Relaxed structures: CaS3

In CaS3, every S atom was replaced by O, Se or Te. Each began in the structure of CaS3, and the atoms and the lattice relaxed within its symmetry.

CaS3 (Aea2), relaxed in LDA (VASP):
{"group": "Aea2", "cell": {"a": 6.419, "b": 7.697, "c": 6.61}, "sites": [["Ca", "4a", 0, 0, 0.0014], ["S", "4a", 0, 0, 0.4539], ["S", "8b", 0.1458, 0.1736, 0.6463]]}

CaSe3 (Aea2), unstable to distortion according to a learned potential, relaxed in PBEsol (our DFT code):
{"group": "Aea2", "cell": {"a": 6.831, "b": 8.116, "c": 7.157}, "sites": [["Ca", "4a", 0, 0, 0.9918], ["Se", "4a", 0, 0, 0.4436], ["Se", "8b", 0.1581, 0.1813, 0.6563]]}

CaSe3 (Aea2), unstable to distortion according to a learned potential, relaxed in LDA (VASP):
{"group": "Aea2", "cell": {"a": 6.717, "b": 8.076, "c": 7.043}, "sites": [["Ca", "4a", 0, 0, 0.9924], ["Se", "4a", 0, 0, 0.4408], ["Se", "8b", 0.1576, 0.183, 0.6574]]}

CaTe3 (Aea2), unstable to distortion according to a learned potential, relaxed in PBEsol (our DFT code):
{"group": "Aea2", "cell": {"a": 7.275, "b": 8.998, "c": 7.725}, "sites": [["Ca", "4a", 0, 0, 0.9899], ["Te", "4a", 0, 0, 0.4269], ["Te", "8b", 0.1654, 0.1883, 0.6656]]}

CaTe3 (Aea2), unstable to distortion according to a learned potential, relaxed in LDA (VASP):
{"group": "Aea2", "cell": {"a": 7.175, "b": 8.957, "c": 7.63}, "sites": [["Ca", "4a", 0, 0, 0.9907], ["Te", "4a", 0, 0, 0.4242], ["Te", "8b", 0.1648, 0.1895, 0.6665]]}

CaSe3 (Aea2), held on the lattice of CaS3, relaxed in r2SCAN (our DFT code):
{"group": "Aea2", "cell": {"a": 6.721, "b": 7.789, "c": 6.844}, "sites": [["Ca", "4a", 0, 0, 0.9912], ["Se", "4a", 0, 0, 0.4402], ["Se", "8b", 0.1598, 0.1856, 0.6583]]}

CaSe3 (Aea2), held on the lattice of CaS3, relaxed in PBEsol (our DFT code):
{"group": "Aea2", "cell": {"a": 6.544, "b": 7.73, "c": 6.728}, "sites": [["Ca", "4a", 0, 0, 0.9886], ["Se", "4a", 0, 0, 0.4364], ["Se", "8b", 0.1618, 0.1895, 0.6615]]}

CaSe3 (Aea2), held on the lattice of CaS3, relaxed in LDA (VASP):
{"group": "Aea2", "cell": {"a": 6.419, "b": 7.697, "c": 6.609}, "sites": [["Ca", "4a", 0, 0, 0.9887], ["Se", "4a", 0, 0, 0.4343], ["Se", "8b", 0.1618, 0.1915, 0.6625]]}
